Monoclinic MgPbCl2Br2 from first principles

This crystal was modelled from MgCdCl2Br2 (Cm; itself made from CdCl2 by substitution) by replacing Cd by Pb.

How was it computed?
We optimised the atoms and lattice with plane-wave PBE+D3(BJ) in VASP, keeping the symmetry. We then ran the hybrid HSE06@PBE (GPAW) on the result. For comparison we relaxed it with the machine-learned potential PET-OMat-S+D3(BJ).

Computing times, on virtual CPUs of a shared server
Method | k-points | One run
PBE+D3(BJ) (VASP) | 7×7×4 | not given
GLLB-SC (GPAW) | 7×7×4 | 3.5 min on 2 CPUs
HSE06@PBE (GPAW) | 4×4×2 | 2.9 min on 2 CPUs
PET-OMat-S+D3(BJ) | n/a | under 1 s on 1 CPU
One run is the wall time to compute the 6-atom cell from scratch, at fixed geometry with those k-points, plus any analysis of its bands, orbitals and charges, which differs between methods.

Spin-orbit coupling is left out of the properties listed below, though the crystal holds Pb. The formation energy's elemental references include the Br2 molecule.

Where are the atoms?
The crystal is monoclinic (Cm). Its primitive cell in extended XYZ format, in Å:
6
Lattice="6.152 -1.9782 -0.2373 6.152 1.9782 -0.2373 -1.4287 0 7.0877" pbc="T T T"
Mg -1.389 0 7.029
Cl 9.833 0 4.311
Cl 6.238 0 6.124
Br 4.468 0 0.47
Br 1.2 0 2.381
Pb 5.409 0 3.306

What does the calculation predict?
Band gap (eV): PBE+D3(BJ) gives 3.12, HSE06@PBE gives 3.91
Formation energy (eV/atom): PBE+D3(BJ) gives −1.489, PET-OMat-S+D3(BJ) gives −1.594
Volume per atom (Å³): PBE+D3(BJ) gives 28.53, PET-OMat-S+D3(BJ) gives 28.52
Bulk modulus (GPa): PET-OMat-S+D3(BJ) gives 18

In PBE+D3(BJ) the gap is indirect; the valence edge is mainly Br p and Cl p; the conduction edge is mainly Pb p and Br p. GLLB-SC in the program GPAW disagrees on the band gap, giving 5.01 eV. Local-orbital LDA in the program SIESTA disagrees on the volume per atom, giving 26.46 Å³.

What is known of its stability?
At 0 K, PET-OMat-S+D3(BJ) finds a vibration that is very soft or unstable.